Relaxed structures: Y3PtAl3Si2

Films of Y3PtAl3Si2 with (10-10) faces were cut to different thicknesses. Each has the bulk's composition, and bare surfaces. Indices refer to the conventional cell of the ordered crystal (P-62m). The in-plane lattice was held at the bulk's, and all atoms relaxed.

Y3PtAl3Si2 (P-62m), relaxed in PBEsol (our DFT code):
{"group": "P-62m", "cell": {"a": 6.841, "c": 4.196}, "sites": [["Al", "3g", 0, 0.763, 0.5], ["Pt", "1a", 0, 0, 0], ["Si", "2d", "1/3", "2/3", 0.5], ["Y", "3f", 0, 0.419, 0]]}

The (10-10) surface of Y3PtAl3Si2 (P-62m), 5.9 Å film, relaxed in PBEsol (our DFT code):
9
Lattice="6.8412 0 0 0 4.1964 0 0 0 17.9579" pbc="T T F"
Y 4.885 0 6.533
Si 6.774 2.098 6.977
Al 2.576 2.098 7.59
Y 0.577 0 8.979
Pt 3.482 0 8.979
Al 5.098 2.098 8.979
Al 2.576 2.098 10.368
Si 6.774 2.098 10.981
Y 4.885 0 11.425

The (10-10) surface of Y3PtAl3Si2 (P-62m), 5.9 Å film, relaxed in r2SCAN (VASP):
9
Lattice="6.8855 0 0 0 4.2334 0 0 0 17.9579" pbc="T T F"
Y 4.919 0 6.514
Si 6.816 2.117 6.969
Al 2.6 2.117 7.597
Y 0.578 0 8.979
Pt 3.504 0 8.979
Al 5.119 2.117 8.979
Al 2.6 2.117 10.361
Si 6.816 2.117 10.989
Y 4.919 0 11.444

The (10-10) surface of Y3PtAl3Si2 (P-62m), 11.8 Å film, relaxed in PBEsol (our DFT code):
18
Lattice="6.8412 0 0 0 4.1964 0 0 0 23.8828" pbc="T T F"
Y 4.825 0 6.539
Si 6.754 2.098 6.992
Al 2.59 2.098 7.525
Y 0.573 0 8.905
Pt 3.451 0 9.032
Al 5.064 2.098 8.956
Al 2.63 2.098 10.353
Si 0.013 2.098 10.94
Y 4.884 0 11.485
Y 1.463 0 12.398
Si 3.434 2.098 12.943
Al 6.051 2.098 13.529
Pt 0.031 0 14.851
Al 1.643 2.098 14.926
Y 3.994 0 14.978
Al 6.011 2.098 16.358
Si 3.334 2.098 16.891
Y 1.405 0 17.344

The (10-10) surface of Y3PtAl3Si2 (P-62m), 11.8 Å film, relaxed in r2SCAN (VASP):
18
Lattice="6.8855 0 0 0 4.2334 0 0 0 23.8828" pbc="T T F"
Y 4.84 0 6.499
Si 6.789 2.117 6.961
Al 2.615 2.117 7.504
Y 0.579 0 8.868
Al 5.084 2.117 8.932
Pt 3.473 0 9.034
Al 2.659 2.117 10.324
Si 0.018 2.117 10.93
Y 4.927 0 11.493
Y 1.485 0 12.39
Si 3.461 2.117 12.952
Al 6.102 2.117 13.559
Pt 0.03 0 14.849
Y 4.021 0 15.015
Al 1.642 2.117 14.951
Al 6.058 2.117 16.378
Si 3.346 2.117 16.922
Y 1.397 0 17.384

The (10-10) surface of Y3PtAl3Si2 (P-62m), 17.8 Å film, relaxed in PBEsol (our DFT code):
27
Lattice="6.8412 0 0 0 4.1964 0 0 0 29.8076" pbc="T T F"
Y 4.811 0 6.548
Si 6.738 2.098 6.994
Al 2.568 2.098 7.526
Y 0.561 0 8.91
Pt 3.433 0 9.029
Al 5.047 2.098 8.955
Al 2.612 2.098 10.344
Si 0.009 2.098 10.947
Y 4.867 0 11.459
Y 1.465 0 12.406
Si 3.439 2.098 12.934
Al 6.068 2.098 13.489
Pt 0.033 0 14.904
Y 4.009 0 14.904
Al 1.657 2.098 14.904
Al 6.068 2.098 16.318
Si 3.439 2.098 16.874
Y 1.465 0 17.402
Y 4.867 0 18.348
Si 0.009 2.098 18.861
Al 2.612 2.098 19.463
Pt 3.433 0 20.779
Y 0.561 0 20.897
Al 5.047 2.098 20.853
Al 2.568 2.098 22.282
Si 6.738 2.098 22.814
Y 4.811 0 23.26

The (10-10) surface of Y3PtAl3Si2 (P-62m), 17.8 Å film, relaxed in r2SCAN (VASP):
27
Lattice="6.8855 0 0 0 4.2334 0 0 0 29.8076" pbc="T T F"
Y 4.823 0 6.492
Si 6.769 2.117 6.948
Al 2.587 2.117 7.487
Y 0.561 0 8.86
Al 5.062 2.117 8.913
Pt 3.449 0 9.009
Al 2.634 2.117 10.299
Si 0.011 2.117 10.927
Y 4.903 0 11.442
Y 1.485 0 12.387
Si 3.468 2.117 12.928
Al 6.127 2.117 13.491
Pt 0.042 0 14.904
Y 4.046 0 14.904
Al 1.664 2.117 14.904
Al 6.127 2.117 16.316
Si 3.468 2.117 16.88
Y 1.485 0 17.421
Y 4.903 0 18.366
Si 0.011 2.117 18.88
Al 2.634 2.117 19.509
Pt 3.449 0 20.799
Y 0.561 0 20.948
Al 5.062 2.117 20.894
Al 2.587 2.117 22.32
Si 6.769 2.117 22.86
Y 4.823 0 23.315
